Relaxed structures: CdSnF6

One point defect at a time was put into CdSnF6: Cd vacancy; Sn-on-Cd antisite. The perfect cell has 32 atoms. Its lattice was held, and the atoms relaxed.

A neutral Cd vacancy in CdSnF6 (R-3), 32-atom cell, spin-polarized, relaxed in PBE (VASP):
{"group": "R-3", "cell": {"a": 11.164, "c": 14.842}, "sites": [["Cd", "9d", 0, 0.5, 0.5], ["F", "18f", 0.0046, 0.8127, 0.2598], ["F", "18f", 0.0139, 0.3693, 0.9117], ["F", "18f", 0.0163, 0.1847, 0.4046], ["F", "18f", 0.0223, 0.8658, 0.9224], ["Sn", "3a", 0, 0, 0], ["Sn", "9e", 0, 0.5, 0]]}

A neutral Sn-on-Cd antisite in CdSnF6 (R-3), 32-atom cell, relaxed in PBE (VASP):
{"group": "R-3", "cell": {"a": 11.164, "c": 14.842}, "sites": [["Cd", "9d", 0, 0.5, 0.5], ["F", "18f", 0.0074, 0.8131, 0.2585], ["F", "18f", 0.0131, 0.3669, 0.9147], ["F", "18f", 0.0196, 0.1805, 0.4069], ["F", "18f", 0.0209, 0.8649, 0.9223], ["Sn", "3a", 0, 0, 0], ["Sn", "3b", 0, 0, 0.5], ["Sn", "9e", 0, 0.5, 0]]}
